Relaxed structures: Th2N2Se

In Th2N2Se, every N atom was replaced by P or As. Each began in the structure of Th2N2Se, and the atoms and the lattice relaxed within its symmetry.

Th2N2Se (P-3m1), relaxed in PBEsol (VASP):
{"group": "P-3m1", "cell": {"a": 4.006, "c": 7.104}, "sites": [["N", "2d", "1/3", "2/3", 0.6269], ["Se", "1a", 0, 0, 0], ["Th", "2d", "1/3", "2/3", 0.2951]]}

Th2N2Se (P-3m1), relaxed in LDA+SOC (our DFT code):
{"group": "P-3m1", "cell": {"a": 3.976, "c": 7.061}, "sites": [["N", "2d", "1/3", "2/3", 0.6268], ["Se", "1a", 0, 0, 0], ["Th", "2d", "1/3", "2/3", 0.2948]]}

Th2N2Se (P-3m1), relaxed in mBEEF (VASP):
{"group": "P-3m1", "cell": {"a": 4.015, "c": 7.153}, "sites": [["N", "2d", "1/3", "2/3", 0.6251], ["Se", "1a", 0, 0, 0], ["Th", "2d", "1/3", "2/3", 0.2976]]}

Th2P2Se (P-3m1), relaxed in LDA+SOC (our DFT code):
{"group": "P-3m1", "cell": {"a": 4.811, "c": 6.115}, "sites": [["P", "2d", "1/3", "2/3", 0.6897], ["Se", "1a", 0, 0, 0], ["Th", "2d", "1/3", "2/3", 0.2361]]}

Th2As2Se (P-3m1), relaxed in LDA+SOC (our DFT code):
{"group": "P-3m1", "cell": {"a": 4.954, "c": 6.115}, "sites": [["As", "2d", "1/3", "2/3", 0.6968], ["Se", "1a", 0, 0, 0], ["Th", "2d", "1/3", "2/3", 0.2284]]}

Th2As2Se (P-3m1), relaxed in r2SCAN (our DFT code):
{"group": "P-3m1", "cell": {"a": 5.002, "c": 6.381}, "sites": [["As", "2d", "1/3", "2/3", 0.6888], ["Se", "1a", 0, 0, 0], ["Th", "2d", "1/3", "2/3", 0.2336]]}

Th2As2Se (P-3m1), relaxed in mBEEF (VASP):
{"group": "P-3m1", "cell": {"a": 4.993, "c": 6.247}, "sites": [["As", "2d", "1/3", "2/3", 0.6927], ["Se", "1a", 0, 0, 0], ["Th", "2d", "1/3", "2/3", 0.2322]]}
